Relaxed structures: GaGe2Bi

The outermost plane of Bi on both faces of a (110) film of GaGe2Bi was replaced by Sn, Sb or Pb. The film has 16 atoms in its cell. They relaxed, at the in-plane lattice that an earlier step gave it.

A (110) film of GaGe2Bi, about 8 Å thick, relaxed in PBEsol (our DFT code):
16
Lattice="7.3957 0.0005 0 -2.5232 6.952 0 0 0 19.7232" pbc="T T F"
Ge 6.259 0.765 6.225
Bi 3.498 0.166 6.472
Ga -1.036 3.091 7.118
Ge 0.964 4.511 7.247
Ge 4.825 4.299 8.645
Bi -0.035 0.14 8.725
Ga 2.506 3.447 8.789
Ge 2.597 0.963 8.963
Ge 1.336 4.439 10.76
Ga 1.244 6.923 10.934
Bi -1.297 3.616 10.999
Ge 6.086 0.823 11.078
Ge 2.225 1.035 12.476
Ga -2.297 6.567 12.605
Bi 2.236 3.642 13.251
Ge 4.997 4.241 13.498

A (110) film of GaGe2Bi, about 8 Å thick, relaxed in r2SCAN (GPAW):
16
Lattice="7.3957 0.0005 0 -2.5232 6.952 0 0 0 19.7232" pbc="T T F"
Ge 6.272 0.783 6.202
Bi 3.512 0.166 6.417
Ga -1.042 3.122 7.087
Ge 0.98 4.509 7.202
Bi -0.036 0.111 8.7
Ge 4.82 4.276 8.669
Ga 2.483 3.457 8.812
Ge 2.589 0.957 8.91
Ge 1.327 4.433 10.813
Ga 1.222 6.933 10.911
Bi -1.297 3.587 11.023
Ge 6.081 0.8 11.054
Ge 2.242 1.033 12.521
Ga -2.304 6.598 12.637
Bi 2.25 3.642 13.306
Ge 5.01 4.259 13.521

A (110) film of GaGe2Bi, about 8 Å thick, with Sn for the outermost Bi, relaxed in PBEsol (our DFT code):
16
Lattice="7.3957 0.0005 0 -2.5232 6.952 0 0 0 20.2718" pbc="T T F"
Ge 6.307 0.774 6.462
Ge 0.911 4.406 7.08
Ga 6.288 3.046 7.461
Sn 1.455 6.928 7.47
Bi 7.371 0.057 8.985
Ga 2.289 3.676 8.987
Ge 4.723 4.228 8.979
Ge 2.501 1.219 9.265
Ge 1.239 4.695 11.007
Ga 3.55 0.2 11.285
Ge 5.984 0.752 11.292
Bi 6.11 3.533 11.287
Sn 2.717 3.452 12.802
Ga 5.026 6.522 12.811
Ge 2.173 0.93 13.192
Ge 5.046 4.25 13.81

A (110) film of GaGe2Bi, about 8 Å thick, with Sn for the outermost Bi, relaxed in r2SCAN (GPAW):
16
Lattice="7.3957 0.0005 0 -2.5232 6.952 0 0 0 20.2718" pbc="T T F"
Ge 6.294 0.814 6.465
Ge 0.982 4.381 7.029
Ga -1.096 3.115 7.408
Sn 1.419 6.918 7.387
Bi 7.343 0.063 8.983
Ga 2.294 3.635 8.996
Ge 4.721 4.243 8.965
Ge 2.493 1.165 9.232
Ge 1.231 4.641 11.04
Ga 3.555 0.159 11.276
Ge 5.983 0.767 11.307
Bi 6.082 3.539 11.289
Sn 2.681 3.442 12.884
Ga -2.358 6.591 12.864
Ge 2.243 0.905 13.243
Ge 5.032 4.29 13.807

A (110) film of GaGe2Bi, about 8 Å thick, with Sb for the outermost Bi, relaxed in PBEsol (our DFT code):
16
Lattice="7.3957 0.0005 0 -2.5232 6.952 0 0 0 20.2718" pbc="T T F"
Ge 6.174 0.753 6.523
Sb 3.525 0.117 6.874
Ga -1.051 3.099 7.391
Ge 0.972 4.511 7.525
Ge 4.837 4.321 8.932
Bi -0.023 0.155 8.993
Ga 2.529 3.453 9.052
Ge 2.614 0.972 9.241
Ge 1.353 4.448 11.031
Ga 1.267 6.929 11.219
Ge 6.099 0.845 11.34
Bi -1.284 3.631 11.278
Ge 2.234 1.035 12.747
Ga -2.313 6.575 12.881
Sb 2.264 3.593 13.398
Ge 4.913 4.229 13.749

A (110) film of GaGe2Bi, about 8 Å thick, with Sb for the outermost Bi, relaxed in r2SCAN (GPAW):
16
Lattice="7.3957 0.0005 0 -2.5232 6.952 0 0 0 20.2718" pbc="T T F"
Ge 6.19 0.77 6.498
Sb 3.54 0.122 6.823
Ga -1.056 3.132 7.355
Ge 0.99 4.515 7.476
Bi -0.026 0.125 8.971
Ge 4.832 4.294 8.953
Ga 2.503 3.462 9.073
Ge 2.603 0.963 9.189
Ge 1.342 4.438 11.083
Ga 1.242 6.938 11.199
Ge 6.094 0.818 11.319
Bi -1.288 3.601 11.301
Ge 2.252 1.039 12.796
Ga -2.317 6.608 12.917
Sb 2.278 3.598 13.449
Ge 4.929 4.246 13.774
